Au2Ag8In (C2/m)

The starting structure is a calculated one from the Alexandria database (agm005956520).

Structure relaxed by r2SCAN in our DFT code. Relaxed separately: PBEsol (our DFT code) and the machine-learned potential SevenNet-0.

Computing times, on virtual CPUs of a shared AMD EPYC server
Method | k-points | One run
r2SCAN (our DFT code) | 8×6×8 | 1.7 min on 2 CPUs
r2SCAN (VASP) | 8×6×8 | not given
PBEsol (our DFT code) | 8×6×8 | 2 min on 1 CPU
TM (VASP) | 8×6×8 | not given
r2SCAN+rVV10+SOC (our DFT code) | 8×6×8 | 94 s on 8 CPUs
HSE06 (our DFT code) | 8×6×8 | 82 s on 16 CPUs
SevenNet-0 | n/a | under 1 s on 1 CPU
One run is the wall time to compute the 11-atom cell from scratch, at fixed geometry with those k-points, plus any analysis of its bands, orbitals and charges, which differs between methods.

The density of states is a broadened average over interpolated bands, and can be 20% or more from the value at the Fermi level itself.

Formation energy (eV/atom): r2SCAN gives −0.055, PBEsol gives −0.053, SevenNet-0 gives −0.043
Volume per atom (Å³): r2SCAN gives 17.70, PBEsol gives 17.09, SevenNet-0 gives 18.42
Bulk modulus (GPa): PBEsol gives 123, SevenNet-0 gives 93
Density of states within 0.4 eV of E_F (states/eV per atom): r2SCAN gives 0.26, PBEsol gives 0.27
Highest phonon at Γ (cm⁻¹): PBEsol gives 157, SevenNet-0 gives 125

It has no band gap in r2SCAN. It has none in HSE06 either.

At 0 K, PBEsol finds no imaginary vibration at the zone centre.

{"space_group": "C2/m (No. 12)", "abc_angstrom": [14.901, 4.138, 6.54], "angles": [90, 105.06, 90], "sites": [["Ag", "4i", 0.0914, 0, 0.4573], ["Ag", "4i", 0.8171, 0, 0.0897], ["Ag", "4i", 0.6379, 0, 0.1859], ["Ag", "4i", 0.4534, 0, 0.2747], ["In", "2a", 0, 0, 0], ["Au", "4i", 0.2733, 0, 0.3628]]}